Crystal record: AlW2 (Fmmm)

This crystal was modelled from TiW2 (Fmmm; itself made from W by substitution) by replacing Ti by Al.

We optimised the atoms and lattice with plane-wave PBEsol in Quantum ESPRESSO, keeping the symmetry. For comparison we relaxed it with the machine-learned potential PET-OMat-S.

Computing times, on virtual CPUs of a shared server
Method | k-points | One run
PBEsol (Quantum ESPRESSO) | 15×15×15 | 62 s on 8 CPUs
r2SCAN+rVV10 (VASP) | 15×15×15 | not given
PET-OMat-S | n/a | under 1 s on 1 CPU
One run is the wall time to compute the 3-atom cell from scratch, at fixed geometry with those k-points, plus any analysis of its bands, orbitals and charges, which differs between methods.

A machine-learned potential finds that this structure, once disturbed, distorts and gains at least 14 meV per atom. The density of states is a broadened average over interpolated bands, and can be 20% or more from the value at the Fermi level itself.

Orthorhombic, Fmmm (No. 69), with a = 3.151 Å, b = 4.474 Å, c = 13.043 Å
Al 4a (0, 0, 0)
W 8i (0, 0, 0.3341)

Method | Formation energy (eV/atom) | Volume per atom (Å³) | Bulk modulus (GPa) | Density of states within 0.4 eV of E_F (states/eV per atom)
PBEsol | 0.029 | 15.32 | n/a | 0.51
PET-OMat-S | 0.012 | 15.78 | 212 | n/a

It has no band gap in PBEsol, and the states at the Fermi level are mainly W d. The force field EAM disagrees on the bulk modulus, giving 149 GPa.

At 0 K, PET-OMat-S finds it unstable, with imaginary vibration at the zone centre (down to 77i cm⁻¹). In PBEsol it is unstable against its elements.